Relaxed structures: InGaAl2P4

One point defect at a time was put into InGaAl2P4: P vacancy (next to 2 Al, 1 Ga and 1 In); In vacancy; P-on-In antisite. The perfect cell has 32 atoms. Its lattice was held, and the atoms relaxed.

InGaAl2P4 (P2221), relaxed in LDA (VASP):
{"group": "P222_1", "cell": {"a": 5.542, "b": 11.01, "c": 5.529}, "sites": [["Al", "2c", 0, 0.3784, 0.25], ["Al", "2d", 0.5, 0.3788, 0.75], ["Ga", "2d", 0.5, 0.1284, 0.25], ["In", "2c", 0, 0.1291, 0.75], ["P", "2a", 0.2738, 0, 0], ["P", "2b", 0.2468, 0.5, 0], ["P", "4e", 0.2613, 0.2586, 0.4864]]}

A neutral P vacancy (next to 2 Al, 1 Ga and 1 In) in InGaAl2P4 (P2221), 32-atom cell, relaxed in r2SCAN (our DFT code):
31
Lattice="-5.5923 0 -5.5755 5.5923 0 -5.5755 0 -11.1164 0" pbc="T T T"
In -0.041 -1.413 -9.692
Al -0.111 -7.035 -9.63
P -1.411 -10.978 -8.267
P -1.432 -5.559 -8.31
P 1.43 -2.898 -8.265
In 0.424 -9.061 -7.399
Ga -2.74 -1.423 -7.019
Al -2.852 -6.914 -6.927
Al -0.029 -4.216 -6.932
Ga 2.74 -1.419 -6.95
Al 2.687 -7.003 -6.837
P 1.457 -10.973 -5.727
P -1.375 -8.221 -5.583
P -1.498 -2.903 -5.618
P 4.105 -2.862 -5.621
P -4.09 -0.048 -5.617
P 4.101 -8.298 -5.46
P -4.279 -5.651 -5.462
P 1.328 -5.549 -5.505
Ga -2.461 -9.962 -4.524
In 0.048 -1.409 -4.267
Ga 2.792 -9.785 -4.175
Al 2.772 -4.202 -4.153
Al -0.045 -6.913 -4.116
Al -2.835 -4.254 -4.136
P 1.471 -8.243 -2.874
P -1.509 -0.017 -2.782
P -1.481 -5.639 -2.707
P 1.424 -2.882 -2.691
In 0.004 -9.638 -1.403
Al -0.056 -4.261 -1.33

A neutral P vacancy (next to 2 Al, 1 Ga and 1 In) in InGaAl2P4 (P2221), 32-atom cell, relaxed in PBEsol (our DFT code):
31
Lattice="-5.5766 0 -5.5643 5.5766 0 -5.5643 0 -11.0842 0" pbc="T T T"
In -0.042 -1.412 -9.676
Al -0.08 -7.019 -9.597
P -1.42 -5.549 -8.294
P 1.43 -2.883 -8.251
P -1.401 -10.941 -8.249
In 0.41 -9.084 -7.383
Ga -2.735 -1.408 -7.003
Al -2.838 -6.897 -6.912
Al -0.028 -4.198 -6.92
Ga 2.736 -1.413 -6.932
Al 2.666 -6.981 -6.848
P 1.448 -10.939 -5.713
P -1.365 -8.214 -5.579
P -1.494 -2.881 -5.608
P 4.095 -2.855 -5.611
P -4.089 -0.046 -5.603
P 4.09 -8.263 -5.451
P -4.261 -5.635 -5.452
P 1.322 -5.538 -5.499
Ga -2.498 -9.906 -4.474
In 0.042 -1.397 -4.253
Ga 2.787 -9.754 -4.171
Al -0.046 -6.899 -4.112
Al -2.822 -4.237 -4.133
Al 2.767 -4.198 -4.148
P 1.473 -8.223 -2.872
P -1.505 -0.015 -2.766
P -1.477 -5.623 -2.706
P 1.423 -2.87 -2.689
In 0.004 -9.604 -1.398
Al -0.05 -4.253 -1.333

A neutral In vacancy in InGaAl2P4 (P2221), 32-atom cell, relaxed in r2SCAN (our DFT code):
31
Lattice="-5.5923 0 -5.5755 5.5923 0 -5.5755 0 -11.1164 0" pbc="T T T"
Al 0.031 -6.944 -9.725
In -0.043 -1.388 -9.681
P 1.512 -8.304 -8.451
P -1.372 -5.586 -8.35
P -1.534 -11.003 -8.312
P 1.458 -2.869 -8.271
Al -2.796 -6.929 -6.95
Al 2.796 -6.929 -6.989
Al 0 -4.216 -6.969
Ga -2.784 -1.404 -7.007
Ga 2.784 -1.404 -6.932
P -1.458 -2.869 -5.668
P 1.534 -11.003 -5.627
P 1.372 -5.586 -5.589
P -4.209 -5.547 -5.561
P 4.132 -2.883 -5.618
P -4.091 -0.048 -5.58
P -1.512 -8.304 -5.488
P 4.156 -8.209 -5.507
In 0.043 -1.388 -4.258
Ga -2.796 -9.799 -4.182
Ga 2.796 -9.614 -4.182
Al -0.031 -6.944 -4.214
Al -2.796 -4.188 -4.182
Al 2.796 -4.25 -4.182
P 1.437 -8.209 -2.857
P -1.383 -5.547 -2.802
P -1.501 -0.048 -2.783
P 1.46 -2.883 -2.745
In 0 -9.688 -1.394
Al 0 -4.199 -1.394

A neutral In vacancy in InGaAl2P4 (P2221), 32-atom cell, relaxed in PBEsol (our DFT code):
31
Lattice="-5.5766 0 -5.5643 5.5766 0 -5.5643 0 -11.0842 0" pbc="T T T"
Al 0.037 -6.946 -9.682
In -0.05 -1.368 -9.65
P 1.456 -8.341 -8.368
P -1.497 -10.93 -8.254
P -1.369 -5.567 -8.335
P 1.456 -2.852 -8.257
Al 2.775 -6.925 -6.976
Al 0 -4.199 -6.955
Ga -2.771 -1.382 -6.989
Al -2.775 -6.925 -6.935
Ga 2.771 -1.382 -6.922
P 1.497 -10.93 -5.657
P -1.456 -2.852 -5.654
P 1.369 -5.567 -5.576
P 4.119 -2.859 -5.606
P -4.083 -0.037 -5.56
P -1.456 -8.341 -5.543
P 4.143 -8.19 -5.49
P -4.194 -5.55 -5.542
In 0.05 -1.368 -4.261
Ga -2.788 -9.738 -4.173
Ga 2.788 -9.605 -4.173
Al -0.037 -6.946 -4.229
Al -2.788 -4.178 -4.173
Al 2.788 -4.232 -4.173
P 1.434 -8.19 -2.857
P -1.383 -5.55 -2.804
P -1.494 -0.037 -2.786
P 1.458 -2.859 -2.741
In 0 -9.655 -1.391
Al 0 -4.193 -1.391

A neutral P-on-In antisite in InGaAl2P4 (P2221), 32-atom cell, relaxed in r2SCAN (our DFT code):
32
Lattice="-5.5923 0 -5.5755 5.5923 0 -5.5755 0 -11.1164 0" pbc="T T T"
Al 0.012 -6.936 -9.729
In -0.017 -1.4 -9.72
P 1.432 -8.338 -8.395
P -1.375 -5.572 -8.357
P -1.502 -11.001 -8.308
P 1.454 -2.875 -8.283
P 0 -9.68 -6.969
Al -2.779 -6.931 -6.966
Al 2.779 -6.931 -6.973
Al 0 -4.214 -6.969
Ga -2.782 -1.413 -6.973
Ga 2.782 -1.413 -6.966
P -1.454 -2.875 -5.656
P 1.502 -11.001 -5.631
P -4.199 -5.577 -5.561
P 1.375 -5.572 -5.582
P 4.125 -2.869 -5.631
P -4.071 -0.013 -5.579
P -1.432 -8.338 -5.544
P 4.144 -8.216 -5.504
Ga -2.796 -9.727 -4.182
Ga 2.796 -9.635 -4.182
Al -0.012 -6.936 -4.21
Al -2.796 -4.206 -4.182
Al 2.796 -4.229 -4.182
In 0.017 -1.4 -4.219
P 1.448 -8.216 -2.859
P -1.393 -5.577 -2.802
P -1.521 -0.013 -2.784
P 1.467 -2.869 -2.732
In 0 -9.678 -1.394
Al 0 -4.213 -1.394

A neutral P-on-In antisite in InGaAl2P4 (P2221), 32-atom cell, relaxed in PBEsol (our DFT code):
32
Lattice="-5.5766 0 -5.5643 5.5766 0 -5.5643 0 -11.0842 0" pbc="T T T"
Al 0.013 -6.921 -9.704
In -0.017 -1.392 -9.696
P 1.414 -8.342 -8.362
P -1.482 -10.949 -8.278
P -1.371 -5.556 -8.34
P 1.45 -2.861 -8.267
P 0 -9.651 -6.955
Al -2.767 -6.914 -6.951
Al 2.767 -6.914 -6.959
Al 0 -4.2 -6.955
Ga -2.771 -1.403 -6.959
Ga 2.771 -1.403 -6.952
P 1.482 -10.949 -5.633
P 1.371 -5.556 -5.571
P -1.45 -2.861 -5.644
P 4.111 -2.852 -5.616
P -4.065 -0.015 -5.569
P -1.414 -8.342 -5.549
P 4.133 -8.193 -5.494
P -4.184 -5.566 -5.547
Ga -2.788 -9.711 -4.173
Ga 2.788 -9.602 -4.173
Al -0.013 -6.921 -4.207
Al -2.788 -4.191 -4.173
Al 2.788 -4.217 -4.173
In 0.017 -1.392 -4.215
P 1.443 -8.193 -2.852
P -1.392 -5.566 -2.8
P -1.512 -0.015 -2.777
P 1.465 -2.852 -2.73
In 0 -9.648 -1.391
Al 0 -4.201 -1.391

A neutral P-on-In antisite in InGaAl2P4 (P2221), 32-atom cell, relaxed in LDA (VASP):
32
Lattice="-5.542 0 -5.5294 5.542 0 -5.5294 0 -11.0101 0" pbc="T T T"
Al 0.013 -6.878 -9.644
In -0.016 -1.381 -9.637
P 1.409 -8.291 -8.314
P -1.362 -5.519 -8.287
P -1.476 -10.879 -8.23
P 1.441 -2.835 -8.214
P 0 -9.591 -6.912
Al -2.751 -6.87 -6.907
Al 2.751 -6.87 -6.917
Al 0 -4.169 -6.912
Ga -2.753 -1.39 -6.915
Ga 2.753 -1.39 -6.908
P 1.476 -10.879 -5.593
P -1.441 -2.835 -5.61
P 4.084 -2.825 -5.582
P -1.409 -8.291 -5.509
P 4.107 -8.145 -5.46
P -4.159 -5.528 -5.512
P 1.362 -5.519 -5.536
P -4.038 -0.015 -5.535
Al -0.013 -6.878 -4.18
In 0.016 -1.381 -4.187
Ga -2.771 -9.65 -4.147
Ga 2.771 -9.54 -4.147
Al -2.771 -4.159 -4.147
Al 2.771 -4.186 -4.147
P 1.435 -8.145 -2.834
P -1.383 -5.528 -2.782
P -1.504 -0.015 -2.759
P 1.458 -2.825 -2.712
In 0 -9.588 -1.382
Al 0 -4.168 -1.382
